Relaxed structures: WSTe

In WSTe, every W atom was replaced by Ti, Nb or Re. Each began in the structure of WSTe, and the atoms and the lattice relaxed within its symmetry.

TiSTe (P3m1), relaxed in PBE+D3(BJ) (VASP):
{"group": "P3m1", "cell": {"a": 3.452, "c": 25.422}, "sites": [["S", "1a", 0, 0, 0.1963], ["S", "1a", 0, 0, 0.5571], ["S", "1a", 0, 0, 0.6723], ["S", "1b", "1/3", "2/3", 0.447], ["Te", "1a", 0, 0, 0.067], ["Te", "1b", "1/3", "2/3", 0.3176], ["Te", "1b", "1/3", "2/3", 0.7883], ["Te", "1b", "1/3", "2/3", 0.9377], ["Ti", "1a", 0, 0, 0.3955], ["Ti", "1a", 0, 0, 0.8629], ["Ti", "1b", "1/3", "2/3", 0.1442], ["Ti", "1b", "1/3", "2/3", 0.614]]}

NbSTe (P3m1), relaxed in PBE+D3(BJ) (VASP):
{"group": "P3m1", "cell": {"a": 3.441, "c": 25.562}, "sites": [["Nb", "1a", 0, 0, 0.3934], ["Nb", "1a", 0, 0, 0.8655], ["Nb", "1b", "1/3", "2/3", 0.1419], ["Nb", "1b", "1/3", "2/3", 0.6133], ["S", "1a", 0, 0, 0.1982], ["S", "1a", 0, 0, 0.5547], ["S", "1a", 0, 0, 0.6732], ["S", "1b", "1/3", "2/3", 0.4487], ["Te", "1a", 0, 0, 0.0648], ["Te", "1b", "1/3", "2/3", 0.3156], ["Te", "1b", "1/3", "2/3", 0.7892], ["Te", "1b", "1/3", "2/3", 0.9417]]}

TiSTe (P3m1), held on the lattice of WSTe, relaxed in PBE+D3(BJ) (VASP):
{"group": "P3m1", "cell": {"a": 3.317, "c": 25.884}, "sites": [["S", "1a", 0, 0, 0.1987], ["S", "1a", 0, 0, 0.5563], ["S", "1a", 0, 0, 0.6718], ["S", "1b", "1/3", "2/3", 0.4493], ["Te", "1a", 0, 0, 0.0666], ["Te", "1b", "1/3", "2/3", 0.3168], ["Te", "1b", "1/3", "2/3", 0.7853], ["Te", "1b", "1/3", "2/3", 0.9389], ["Ti", "1a", 0, 0, 0.396], ["Ti", "1a", 0, 0, 0.8623], ["Ti", "1b", "1/3", "2/3", 0.1447], ["Ti", "1b", "1/3", "2/3", 0.6133]]}
